BaTeS2 (P-421m)

BaTeS2 was modelled from BaTe3 (P-421m) by replacing 66.7% of the Te by S in an ordered pattern.

Method
PBEsol: plane-wave DFT (VASP), gave the structure
PBEsol0: hybrid DFT (PySCF), at the PBEsol geometry
SevenNet-0: machine-learned potential, relaxed for itself
r2SCAN: meta-GGA DFT (VASP), relaxed for itself

Computing times, on virtual CPUs of a shared server
Method | k-points | One run
PBEsol (VASP) | 3×3×6 | not given
r2SCAN (VASP) | 3×3×6 | not given
PBEsol0 (PySCF) | 2×2×3 | 11 min on 1 CPU
SevenNet-0 | n/a | under 1 s on 1 CPU
One run is the wall time to compute the 8-atom cell from scratch, at fixed geometry with those k-points, plus any analysis of its bands, orbitals and charges, which differs between methods.

Spin-orbit coupling is left out of the properties listed below, though the crystal holds Te. The formation energy's elemental references include the S8 molecule.

Structure
Tetragonal, P-421m (No. 113), with a = 7.210 Å, c = 3.924 Å
S 4e (0.310, 0.190, 0.501)
Te 2c (1/2, 0, 0.109)
Ba 2a (0, 0, 0)

Stability
At 0 K, PBEsol finds no imaginary vibration at the zone centre.

Properties
Property | Method and value
Band gap (eV) | PBEsol gives 1.28, PBEsol0 gives 2.81, r2SCAN gives 1.50
Formation energy (eV/atom) | PBEsol gives −1.147, SevenNet-0 gives −1.064
Volume per atom (Å³) | PBEsol gives 25.50, SevenNet-0 gives 29.09, r2SCAN gives 27.59
Bulk modulus (GPa) | PBEsol gives 41, SevenNet-0 gives 26
Harmonic-mean hole mass (m_e) | PBEsol gives 1.00
Shear modulus (GPa) | PBEsol gives 31, SevenNet-0 gives 6
Debye temperature from elasticity (K) | PBEsol gives 269, SevenNet-0 gives 123

In PBEsol the gap is direct; the valence edge is mainly S p and Te p; the conduction edge is mainly Te p and S p. In GPAW, PBEsol gives a harmonic-mean hole mass of 0.91 m_e.